Relaxed structures: WMo3S8

One point defect at a time was put into WMo3S8: S vacancy (site 4 of 4); Mo vacancy (site 2 of 2). The perfect cell has 48 atoms. Its lattice was held, and the atoms relaxed.

WMo3S8 (P-6m2), relaxed in r2SCAN+D3(BJ) (VASP):
{"group": "P-6m2", "cell": {"a": 3.169, "c": 24.679}, "sites": [["Mo", "1a", 0, 0, 0], ["Mo", "2h", "1/3", "2/3", 0.2496], ["S", "2g", 0, 0, 0.1867], ["S", "2g", 0, 0, 0.3126], ["S", "2h", "1/3", "2/3", 0.063], ["S", "2h", "1/3", "2/3", 0.4367], ["W", "1b", 0, 0, 0.5]]}

A neutral S vacancy (site 4 of 4) in WMo3S8 (P-6m2), 48-atom cell, relaxed in r2SCAN+D3(BJ) (VASP):
{"group": "P3m1", "cell": {"a": 6.338, "c": 24.679}, "sites": [["Mo", "1a", 0, 0, 0.2487], ["Mo", "1a", 0, 0, 0.7471], ["Mo", "1b", "1/3", "2/3", 0.4971], ["Mo", "3d", 0, 0.5, 0.2488], ["Mo", "3d", 0.3287, 0.1644, 0.497], ["Mo", "3d", 0.5, 0, 0.7471], ["S", "1a", 0, 0, 0.0612], ["S", "1a", 0, 0, 0.5591], ["S", "1a", 0, 0, 0.9346], ["S", "1b", "1/3", "2/3", 0.1859], ["S", "1b", "1/3", "2/3", 0.3118], ["S", "1b", "1/3", "2/3", 0.6841], ["S", "1b", "1/3", "2/3", 0.81], ["S", "3d", 0, 0.5, 0.0612], ["S", "3d", 0.0024, 0.5012, 0.4343], ["S", "3d", 0.3327, 0.1664, 0.3117], ["S", "3d", 0.3332, 0.1666, 0.6841], ["S", "3d", 0.3334, 0.1667, 0.81], ["S", "3d", 0.3336, 0.1668, 0.1858], ["S", "3d", 0.5, 0, 0.9346], ["S", "3d", 0.503, 0.006, 0.5597], ["W", "1b", "1/3", "2/3", 0.9979], ["W", "3d", "1/3", "1/6", 0.9979]]}

A neutral S vacancy (site 4 of 4) in WMo3S8 (P-6m2), 48-atom cell, relaxed in rev-vdW-DF2 (VASP):
{"group": "P3m1", "cell": {"a": 6.336, "c": 24.688}, "sites": [["Mo", "1a", 0, 0, 0.2485], ["Mo", "1a", 0, 0, 0.7471], ["Mo", "1b", "1/3", "2/3", 0.4971], ["Mo", "3d", 0.3284, 0.1642, 0.4971], ["Mo", "3d", 0.5, 0, 0.2487], ["Mo", "3d", 0.5, 0, 0.7471], ["S", "1a", 0, 0, 0.0619], ["S", "1a", 0, 0, 0.5599], ["S", "1a", 0, 0, 0.934], ["S", "1b", "1/3", "2/3", 0.1851], ["S", "1b", "1/3", "2/3", 0.3122], ["S", "1b", "1/3", "2/3", 0.6836], ["S", "1b", "1/3", "2/3", 0.8106], ["S", "3d", 0, 0.5, 0.0618], ["S", "3d", 0.0023, 0.5011, 0.4338], ["S", "3d", 0.3328, 0.1664, 0.3122], ["S", "3d", 0.3332, 0.1666, 0.6836], ["S", "3d", 0.3334, 0.1667, 0.8107], ["S", "3d", 0.3336, 0.1668, 0.1851], ["S", "3d", 0.5, 0, 0.934], ["S", "3d", 0.503, 0.0061, 0.5602], ["W", "1b", "1/3", "2/3", 0.9979], ["W", "3d", 0.3333, "1/6", 0.9979]]}

A neutral Mo vacancy (site 2 of 2) in WMo3S8 (P-6m2), 48-atom cell, spin-polarized, relaxed in r2SCAN+D3(BJ) (VASP):
{"group": "P3m1", "cell": {"a": 6.338, "c": 24.679}, "sites": [["Mo", "1a", 0, 0, 0.7475], ["Mo", "1b", "1/3", "2/3", 0.497], ["Mo", "3d", 0, 0.5, 0.7475], ["Mo", "3d", 0.3334, 0.1667, 0.497], ["Mo", "3d", 0.504, 0.0079, 0.2482], ["S", "1a", 0, 0, 0.0614], ["S", "1a", 0, 0, 0.434], ["S", "1a", 0, 0, 0.56], ["S", "1a", 0, 0, 0.9349], ["S", "1b", "1/3", "2/3", 0.1862], ["S", "1b", "1/3", "2/3", 0.3102], ["S", "1b", "1/3", "2/3", 0.6845], ["S", "1b", "1/3", "2/3", 0.8104], ["S", "3d", 0.0001, 0.5, 0.0614], ["S", "3d", 0.3333, 0.1667, 0.8104], ["S", "3d", 0.3333, 0.1667, 0.6845], ["S", "3d", 0.336, 0.168, 0.3102], ["S", "3d", 0.3373, 0.1687, 0.1858], ["S", "3d", 0.5, 0, 0.434], ["S", "3d", 0.5, 0, 0.56], ["S", "3d", 0.5, 0.0001, 0.9349], ["W", "1b", "1/3", "2/3", 0.9981], ["W", "3d", 0.3333, 0.1667, 0.9982]]}

A neutral Mo vacancy (site 2 of 2) in WMo3S8 (P-6m2), 48-atom cell, spin-polarized, relaxed in rev-vdW-DF2 (VASP):
{"group": "P3m1", "cell": {"a": 6.336, "c": 24.688}, "sites": [["Mo", "1a", 0, 0, 0.7473], ["Mo", "1b", "1/3", "2/3", 0.4968], ["Mo", "3d", 0, 0.5, 0.7473], ["Mo", "3d", 0.3334, 0.1667, 0.4968], ["Mo", "3d", 0.5029, 0.0057, 0.2481], ["S", "1a", 0, 0, 0.0624], ["S", "1a", 0, 0, 0.4332], ["S", "1a", 0, 0, 0.5603], ["S", "1a", 0, 0, 0.9346], ["S", "1b", "1/3", "2/3", 0.1853], ["S", "1b", "1/3", "2/3", 0.3109], ["S", "1b", "1/3", "2/3", 0.6838], ["S", "1b", "1/3", "2/3", 0.8109], ["S", "3d", 0, 0.5, 0.4332], ["S", "3d", 0, 0.5, 0.0625], ["S", "3d", 0.3333, 0.1667, 0.8109], ["S", "3d", "1/3", "1/6", 0.6838], ["S", "3d", 0.3347, 0.1673, 0.3107], ["S", "3d", 0.3347, 0.1673, 0.1855], ["S", "3d", 0.5, 0, 0.5603], ["S", "3d", 0.5, 0.0001, 0.9346], ["W", "1b", "1/3", "2/3", 0.9985], ["W", "3d", 0.3333, 0.1667, 0.9985]]}
